Relaxed structures: YZnPTe

In YZnPTe, every Y atom was replaced by La, Lu or Bi. Each began in the structure of YZnPTe, and the atoms and the lattice relaxed within its symmetry.

YZnPTe (R-3m), relaxed in r2SCAN+D3(BJ) (VASP):
{"group": "R-3m", "cell": {"a": 4.105, "c": 41.129}, "sites": [["P", "6c", 0, 0, 0.3716], ["Te", "6c", 0, 0, 0.2084], ["Y", "6c", 0, 0, 0.0828], ["Zn", "6c", 0, 0, 0.3114]]}

LaZnPTe (R-3m), relaxed in rev-vdW-DF2 (VASP):
{"group": "R-3m", "cell": {"a": 4.269, "c": 41.857}, "sites": [["La", "6c", 0, 0, 0.0835], ["P", "6c", 0, 0, 0.3708], ["Te", "6c", 0, 0, 0.2058], ["Zn", "6c", 0, 0, 0.3113]]}

LuZnPTe (R-3m), relaxed in rev-vdW-DF2 (VASP):
{"group": "R-3m", "cell": {"a": 4.064, "c": 40.582}, "sites": [["Lu", "6c", 0, 0, 0.0827], ["P", "6c", 0, 0, 0.3732], ["Te", "6c", 0, 0, 0.2084], ["Zn", "6c", 0, 0, 0.3112]]}

BiZnPTe (R-3m), relaxed in rev-vdW-DF2 (VASP):
{"group": "R-3m", "cell": {"a": 4.157, "c": 41.893}, "sites": [["Bi", "6c", 0, 0, 0.0851], ["P", "6c", 0, 0, 0.3717], ["Te", "6c", 0, 0, 0.2043], ["Zn", "6c", 0, 0, 0.3112]]}

BiZnPTe (R-3m), held on the lattice of YZnPTe, relaxed in r2SCAN+D3(BJ) (VASP):
{"group": "R-3m", "cell": {"a": 4.105, "c": 41.129}, "sites": [["Bi", "6c", 0, 0, 0.0854], ["P", "6c", 0, 0, 0.3718], ["Te", "6c", 0, 0, 0.2037], ["Zn", "6c", 0, 0, 0.3114]]}

BiZnPTe (R-3m), held on the lattice of YZnPTe, relaxed in rev-vdW-DF2 (VASP):
{"group": "R-3m", "cell": {"a": 4.114, "c": 40.93}, "sites": [["Bi", "6c", 0, 0, 0.0862], ["P", "6c", 0, 0, 0.3725], ["Te", "6c", 0, 0, 0.202], ["Zn", "6c", 0, 0, 0.3109]]}
